Fe2Te3O9 (P63/m)

The starting structure is that of Fe2Se3O9 (P63/m), with Se replaced by Te.

VASP relaxed the atoms and the lattice in PBE+U, with PBE PAW potentials (O, Fe_pv, Te), a 520 eV cutoff, Gaussian smearing of 0.05 eV, U = 5.3 eV on Fe d and 3×3×3 k-points along the computed cell's own vectors. r2SCAN was run once at that geometry, with no U, from the same starting spins. The spins are collinear and spin–orbit coupling is left out, so no moment has an orbital part. An atom's moment is the part within a sphere round it, so the atoms' moments needn't add up to the cell's. In a test, such moments on V to Ni lay typically 0.2 to 0.4 μB from measured ordered moments. In a test, a search of spin orders like the one below ended with antiparallel spins for three in four known antiferromagnets, and with parallel ones for seven in eight ferromagnets.

Computing times, on virtual CPUs of a shared server
Method | k-points | Work | Runs | Total CPU time
PBE+U (VASP) | 3×3×3 | 1 cell of 28 atoms, relaxed | 6 | 93 min
r2SCAN (VASP) | 3×3×3 | 1 cell of 28 atoms, fixed geometry | 1 | 34 min
A total includes any relaxation, mostly from another method's geometry, and further runs for band edges, spin states, other properties or references, whose cells and meshes can differ.

The PBE+U formation energy is against the pure elements, each relaxed by the same method but with no U on Fe. It includes the fitted corrections of Wang et al. (2021) that the Materials Project uses: −0.687 eV for each O and −2.256 eV for each Fe. In a test on known compounds, such values lay typically 0.05 eV per atom from measured enthalpies, and over 0.18 in one case of ten. It doesn't show whether the crystal is stable against other compounds.

Net spin moment of the 28-atom cell: PBE+U gives 0.00 μB, r2SCAN gives 0.00 μB
Formation energy: PBE+U gives −1.551 eV/atom
Volume: PBE+U gives 16.27 Å³ per atom

In PBE+U the state given has antiparallel spins that cancel, and a gap at the computed k-points. Its spins started with sizes of 5 μB on Fe. The crystal was first relaxed from a start with parallel spins, and two other patterns of signs were then tried at that geometry. The lower lay 12 meV per atom of Fe below the first state, so it was relaxed in its turn and is the one given. The first had parallel spins, with a net moment of 20.00 μB for this cell. An order that wasn't tried may lie lower. The relaxation kept the symmetry of the atoms and their starting spins. Any distortions of under 0.02 Å were then averaged out.

The crystal is hexagonal (P63/m). Its 28-atom cell in fractional coordinates:
a, b, c = 8.346, 8.346, 7.551 Å; α, β, γ = 90°, 90°, 120°
O 0.2353 0.4246 0.0601
O 0.8108 0.2353 0.5601
O 0.5754 0.8108 0.0601
O 0.7647 0.5754 0.5601
O 0.1892 0.7647 0.0601
O 0.4246 0.1892 0.5601
O 0.7647 0.5754 0.9399
O 0.1892 0.7647 0.4399
O 0.4246 0.1892 0.9399
O 0.2353 0.4246 0.4399
O 0.8108 0.2353 0.9399
O 0.5754 0.8108 0.4399
O 0.8744 0.4641 0.25
O 0.4103 0.8744 0.75
O 0.5359 0.4103 0.25
O 0.1256 0.5359 0.75
O 0.5897 0.1256 0.25
O 0.4641 0.5897 0.75
Fe 0.3333 0.6667 0.9473
Fe 0.6667 0.3333 0.4473
Fe 0.6667 0.3333 0.0527
Fe 0.3333 0.6667 0.5527
Te 0.273 0.3007 0.25
Te 0.9723 0.273 0.75
Te 0.6993 0.9723 0.25
Te 0.727 0.6993 0.75
Te 0.0277 0.727 0.25
Te 0.3007 0.0277 0.75

Spin moments in μB, in the same order of atoms:
PBE+U: 0.08 0.08 0.08 0.08 0.08 0.08 −0.08 −0.08 −0.08 −0.08 −0.08 −0.08 0.00 0.00 0.00 0.00 0.00 0.00 4.31 4.31 −4.31 −4.31 0.00 0.00 0.00 0.00 0.00 0.00
r2SCAN: 0.10 0.10 0.10 0.10 0.10 0.10 −0.10 −0.10 −0.10 −0.10 −0.10 −0.10 0.00 0.00 0.00 0.00 0.00 0.00 4.13 4.13 −4.13 −4.13 0.00 0.00 0.00 0.00 0.00 0.00